Relaxed structures: HfSn3O8

In HfSn3O8, one Sn atom in 12 (site 2 of 2) was replaced by Si, V or Sb. All runs used one cell of 48 atoms, in which the atoms and the lattice relaxed.

HfSn3O8 (C222), relaxed in rev-vdW-DF2 (CP2K):
{"group": "C222", "cell": {"a": 5.684, "b": 10.616, "c": 5.684}, "sites": [["Hf", "2a", 0, 0, 0], ["O", "4g", 0, 0.1985, 0], ["O", "4h", 0, 0.2998, 0.5], ["O", "8l", 0.2473, 0.049, 0.7523], ["Sn", "2c", 0, 0.5, 0.5], ["Sn", "4k", 0.25, 0.25, 0.7509]]}

Si substituting for Sn (site 2 of 2) in HfSn3O8 (C222), 1 in 12, relaxed in r2SCAN (our DFT code):
{"group": "C2", "cell": {"a": 11.197, "b": 11.196, "c": 11.69, "beta": 118.57}, "sites": [["Hf", "4c", 0.2429, 0.2518, 0.2381], ["Hf", "4c", 0.2492, 0.2506, 0.7485], ["O", "4c", 0.089, 0.375, 0.1754], ["O", "4c", 0.0992, 0.4999, 0.4475], ["O", "4c", 0.1007, 0.3764, 0.7046], ["O", "4c", 0.1008, 0.4917, 0.967], ["O", "4c", 0.1009, 0.9999, 0.9523], ["O", "4c", 0.1017, 0.8755, 0.2026], ["O", "4c", 0.1029, 0.9996, 0.454], ["O", "4c", 0.103, 0.8748, 0.7042], ["O", "4c", 0.1326, 0.2578, 0.0319], ["O", "4c", 0.1462, 0.1246, 0.7931], ["O", "4c", 0.1474, 0.6234, 0.2955], ["O", "4c", 0.1479, 0.2513, 0.5443], ["O", "4c", 0.1481, 0.75, 0.0459], ["O", "4c", 0.1491, 0.126, 0.2957], ["O", "4c", 0.1512, 0.751, 0.5512], ["O", "4c", 0.154, 0.6247, 0.8086], ["Si", "2a", 0, 0.3733, 0], ["Sn", "2a", 0, 0.8752, 0], ["Sn", "2b", 0, 0.3783, 0.5], ["Sn", "2b", 0, 0.8734, 0.5], ["Sn", "4c", 0.0015, 0.9998, 0.2514], ["Sn", "4c", 0.0031, 0.4977, 0.762], ["Sn", "4c", 0.2473, 0.1236, 0.9934], ["Sn", "4c", 0.2476, 0.625, 0.5001]]}

Si substituting for Sn (site 2 of 2) in HfSn3O8 (C222), 1 in 12, relaxed in PBEsol (our DFT code):
{"group": "C2", "cell": {"a": 11.207, "b": 11.206, "c": 11.738, "beta": 118.49}, "sites": [["Hf", "4c", 0.243, 0.2517, 0.2382], ["Hf", "4c", 0.2491, 0.2505, 0.7485], ["O", "4c", 0.0892, 0.3746, 0.1749], ["O", "4c", 0.0986, 0.5, 0.4463], ["O", "4c", 0.1003, 0.4916, 0.966], ["O", "4c", 0.1003, 0.9998, 0.9514], ["O", "4c", 0.1008, 0.3761, 0.7041], ["O", "4c", 0.1018, 0.8751, 0.2021], ["O", "4c", 0.1025, 0.9996, 0.453], ["O", "4c", 0.1031, 0.8744, 0.7037], ["O", "4c", 0.1332, 0.2577, 0.0332], ["O", "4c", 0.1467, 0.1249, 0.7936], ["O", "4c", 0.148, 0.6239, 0.2961], ["O", "4c", 0.1487, 0.2514, 0.5457], ["O", "4c", 0.1488, 0.75, 0.0475], ["O", "4c", 0.1497, 0.1265, 0.2961], ["O", "4c", 0.1522, 0.7511, 0.553], ["O", "4c", 0.1545, 0.6252, 0.809], ["Si", "2a", 0, 0.3729, 0], ["Sn", "2a", 0, 0.875, 0], ["Sn", "2b", 0, 0.3783, 0.5], ["Sn", "2b", 0, 0.8733, 0.5], ["Sn", "4c", 0.0016, 0.9997, 0.2514], ["Sn", "4c", 0.003, 0.4977, 0.762], ["Sn", "4c", 0.2473, 0.1237, 0.9935], ["Sn", "4c", 0.2476, 0.6252, 0.5001]]}

V substituting for Sn (site 2 of 2) in HfSn3O8 (C222), 1 in 12, spin-polarized, relaxed in r2SCAN (our DFT code):
{"group": "C2", "cell": {"a": 11.216, "b": 11.239, "c": 11.746, "beta": 118.37}, "sites": [["Hf", "4c", 0.2452, 0.7526, 0.7435], ["Hf", "4c", 0.2493, 0.7504, 0.2493], ["O", "4c", 0.0992, 0.9943, 0.459], ["O", "4c", 0.0993, 0.8784, 0.6928], ["O", "4c", 0.1004, 0.8758, 0.2025], ["O", "4c", 0.1005, 0.0002, 0.9505], ["O", "4c", 0.1007, 0.3744, 0.2027], ["O", "4c", 0.1017, 0.499, 0.4527], ["O", "4c", 0.1019, 0.3761, 0.7014], ["O", "4c", 0.102, 0.4998, 0.953], ["O", "4c", 0.1377, 0.7523, 0.5382], ["O", "4c", 0.1479, 0.7505, 0.0453], ["O", "4c", 0.1482, 0.1256, 0.7979], ["O", "4c", 0.1482, 0.2495, 0.5455], ["O", "4c", 0.1485, 0.6262, 0.7967], ["O", "4c", 0.1486, 0.6242, 0.2968], ["O", "4c", 0.1498, 0.2504, 0.0495], ["O", "4c", 0.1517, 0.1247, 0.304], ["Sn", "2a", 0, 0.3741, 0], ["Sn", "2a", 0, 0.8767, 0], ["Sn", "2b", 0, 0.3746, 0.5], ["Sn", "4c", 0.0008, 0.9994, 0.2547], ["Sn", "4c", 0.0009, 0.5001, 0.7506], ["Sn", "4c", 0.249, 0.125, 0.0005], ["Sn", "4c", 0.25, 0.1223, 0.5024], ["V", "2b", 0, 0.8722, 0.5]]}

V substituting for Sn (site 2 of 2) in HfSn3O8 (C222), 1 in 12, spin-polarized, relaxed in PBEsol (our DFT code):
{"group": "C2", "cell": {"a": 11.225, "b": 11.242, "c": 11.793, "beta": 118.28}, "sites": [["Hf", "4c", 0.2449, 0.7529, 0.7428], ["Hf", "4c", 0.2492, 0.7503, 0.2492], ["O", "4c", 0.0987, 0.993, 0.4586], ["O", "4c", 0.0993, 0.8789, 0.6907], ["O", "4c", 0.0999, 0.0003, 0.9494], ["O", "4c", 0.1003, 0.8753, 0.202], ["O", "4c", 0.1008, 0.374, 0.2024], ["O", "4c", 0.1012, 0.4988, 0.4516], ["O", "4c", 0.1017, 0.4997, 0.9519], ["O", "4c", 0.1023, 0.3759, 0.701], ["O", "4c", 0.1374, 0.7528, 0.5387], ["O", "4c", 0.1486, 0.1262, 0.7985], ["O", "4c", 0.1486, 0.7506, 0.0467], ["O", "4c", 0.1488, 0.6272, 0.7969], ["O", "4c", 0.1488, 0.2492, 0.5471], ["O", "4c", 0.1491, 0.6244, 0.2971], ["O", "4c", 0.1509, 0.2505, 0.0518], ["O", "4c", 0.1523, 0.1253, 0.3048], ["Sn", "2a", 0, 0.3739, 0], ["Sn", "2a", 0, 0.8766, 0], ["Sn", "2b", 0, 0.3743, 0.5], ["Sn", "4c", 0.0008, 0.9994, 0.2549], ["Sn", "4c", 0.001, 0.5001, 0.7506], ["Sn", "4c", 0.2489, 0.1253, 0.0007], ["Sn", "4c", 0.2497, 0.1219, 0.5026], ["V", "2b", 0, 0.8715, 0.5]]}

Sb substituting for Sn (site 2 of 2) in HfSn3O8 (C222), 1 in 12, relaxed in r2SCAN (our DFT code):
{"group": "C2", "cell": {"a": 11.287, "b": 11.287, "c": 11.863, "beta": 118.41}, "sites": [["Hf", "4c", 0.2487, 0.7494, 0.7485], ["Hf", "4c", 0.25, 0.7501, 0.2505], ["O", "4c", 0.0999, 0.3753, 0.2001], ["O", "4c", 0.1001, 0.4993, 0.9518], ["O", "4c", 0.1004, 0.3751, 0.7006], ["O", "4c", 0.1007, 0, 0.9515], ["O", "4c", 0.1007, 0.8751, 0.2015], ["O", "4c", 0.101, 0.9997, 0.4518], ["O", "4c", 0.1012, 0.8753, 0.7009], ["O", "4c", 0.1016, 0.5, 0.4532], ["O", "4c", 0.1469, 0.251, 0.0457], ["O", "4c", 0.1481, 0.7498, 0.5466], ["O", "4c", 0.1483, 0.2498, 0.5463], ["O", "4c", 0.1485, 0.7501, 0.047], ["O", "4c", 0.1491, 0.1247, 0.7978], ["O", "4c", 0.1495, 0.1251, 0.299], ["O", "4c", 0.15, 0.6246, 0.2996], ["O", "4c", 0.1503, 0.6251, 0.7996], ["Sb", "2a", 0, 0.3755, 0], ["Sn", "2a", 0, 0.8754, 0], ["Sn", "2b", 0, 0.3748, 0.5], ["Sn", "2b", 0, 0.8757, 0.5], ["Sn", "4c", 0.0001, 0.5009, 0.2522], ["Sn", "4c", 0.0002, 0.9997, 0.2502], ["Sn", "4c", 0.2493, 0.1247, 0.9986], ["Sn", "4c", 0.2494, 0.1244, 0.4997]]}

Sb substituting for Sn (site 2 of 2) in HfSn3O8 (C222), 1 in 12, relaxed in PBEsol (our DFT code):
{"group": "C2", "cell": {"a": 11.297, "b": 11.295, "c": 11.912, "beta": 118.3}, "sites": [["Hf", "4c", 0.0001, 0.0007, 0.2513], ["Hf", "4c", 0.0005, 0.4999, 0.2505], ["O", "4c", 0.0991, 0.8751, 0.7004], ["O", "4c", 0.0992, 0.8752, 0.1991], ["O", "4c", 0.0996, 0.3752, 0.7001], ["O", "4c", 0.1, 0.3753, 0.2009], ["O", "4c", 0.1005, 0.999, 0.9531], ["O", "4c", 0.1006, 0.5, 0.9514], ["O", "4c", 0.1007, 0.0001, 0.4517], ["O", "4c", 0.1012, 0.5001, 0.4521], ["O", "4c", 0.1486, 0.7509, 0.0489], ["O", "4c", 0.1486, 0.6249, 0.7981], ["O", "4c", 0.1489, 0.2499, 0.5479], ["O", "4c", 0.1493, 0.1244, 0.2994], ["O", "4c", 0.1495, 0.625, 0.3001], ["O", "4c", 0.1495, 0.1245, 0.8007], ["O", "4c", 0.1498, 0.25, 0.0496], ["O", "4c", 0.1498, 0.7503, 0.5493], ["Sb", "2a", 0, 0.8747, 0], ["Sn", "2a", 0, 0.3748, 0], ["Sn", "2b", 0, 0.3752, 0.5], ["Sn", "2b", 0, 0.8744, 0.5], ["Sn", "4c", 0.248, 0.2491, 0.7479], ["Sn", "4c", 0.2491, 0.6253, 0.9983], ["Sn", "4c", 0.2498, 0.6253, 0.5003], ["Sn", "4c", 0.25, 0.2503, 0.2503]]}

Sb substituting for Sn (site 2 of 2) in HfSn3O8 (C222), 1 in 12, relaxed in rev-vdW-DF2 (CP2K):
{"group": "C2", "cell": {"a": 11.394, "b": 11.393, "c": 12.095, "beta": 118.1}, "sites": [["Hf", "4c", 0.0006, 0.5, 0.7503], ["Hf", "4c", 0.0012, 0.0005, 0.7523], ["O", "4c", 0.0979, 0.876, 0.2004], ["O", "4c", 0.0983, 0.3767, 0.2], ["O", "4c", 0.0989, 0.4994, 0.4477], ["O", "4c", 0.099, 0.5007, 0.9482], ["O", "4c", 0.0992, 0.0001, 0.4474], ["O", "4c", 0.0993, 0.0005, 0.9488], ["O", "4c", 0.0995, 0.3765, 0.7012], ["O", "4c", 0.1006, 0.8763, 0.7027], ["O", "4c", 0.147, 0.123, 0.2981], ["O", "4c", 0.1478, 0.6237, 0.2989], ["O", "4c", 0.1483, 0.6241, 0.7999], ["O", "4c", 0.1489, 0.1236, 0.7995], ["O", "4c", 0.1494, 0.2502, 0.049], ["O", "4c", 0.1504, 0.7506, 0.0509], ["O", "4c", 0.1504, 0.2498, 0.551], ["O", "4c", 0.1518, 0.7488, 0.5526], ["Sb", "2b", 0, 0.8751, 0.5], ["Sn", "2a", 0, 0.3766, 0], ["Sn", "2a", 0, 0.8754, 0], ["Sn", "2b", 0, 0.3753, 0.5], ["Sn", "4c", 0.2471, 0.2489, 0.2472], ["Sn", "4c", 0.2494, 0.6251, 0.0002], ["Sn", "4c", 0.2497, 0.6241, 0.4993], ["Sn", "4c", 0.2497, 0.7503, 0.2499]]}
